Relaxed structures: SnGe3SSe3

Hydrostatic pressure was applied to SnGe3SSe3. The atoms and the lattice relaxed at each pressure.

SnGe3SSe3 (Pm), at 1 GPa, relaxed in rev-vdW-DF2 (VASP):
{"group": "Pm", "cell": {"a": 4.348, "b": 3.892, "c": 10.935, "beta": 90.02}, "sites": [["Ge", "1a", 0.6, 0, 0.6365], ["Ge", "1a", 0.8876, 0, 0.111], ["Ge", "1b", 0.142, 0.5, 0.8845], ["S", "1a", 0.4992, 0, 0.8528], ["Se", "1a", 0.9702, 0, 0.3434], ["Se", "1b", 0.4934, 0.5, 0.1324], ["Se", "1b", 0.9957, 0.5, 0.6499], ["Sn", "1b", 0.4119, 0.5, 0.3895]]}

SnGe3SSe3 (Pm), at 2 GPa, relaxed in rev-vdW-DF2 (VASP):
{"group": "Pm", "cell": {"a": 4.289, "b": 3.878, "c": 10.846, "beta": 90.05}, "sites": [["Ge", "1a", 0.5959, 0, 0.6358], ["Ge", "1a", 0.8898, 0, 0.109], ["Ge", "1b", 0.139, 0.5, 0.886], ["S", "1a", 0.5004, 0, 0.8536], ["Se", "1a", 0.9699, 0, 0.3431], ["Se", "1b", 0.4911, 0.5, 0.1319], ["Se", "1b", 0.9966, 0.5, 0.6489], ["Sn", "1b", 0.4173, 0.5, 0.3917]]}

SnGe3SSe3 (Pm), at 4 GPa, relaxed in rev-vdW-DF2 (VASP):
{"group": "Pm", "cell": {"a": 4.19, "b": 3.852, "c": 10.721, "beta": 90.15}, "sites": [["Ge", "1a", 0.5866, 0, 0.6352], ["Ge", "1a", 0.8945, 0, 0.1063], ["Ge", "1b", 0.131, 0.5, 0.8878], ["S", "1a", 0.5011, 0, 0.8551], ["Se", "1a", 0.9719, 0, 0.3423], ["Se", "1b", 0.4875, 0.5, 0.1313], ["Se", "1b", 0.9971, 0.5, 0.6474], ["Sn", "1b", 0.4302, 0.5, 0.3945]]}
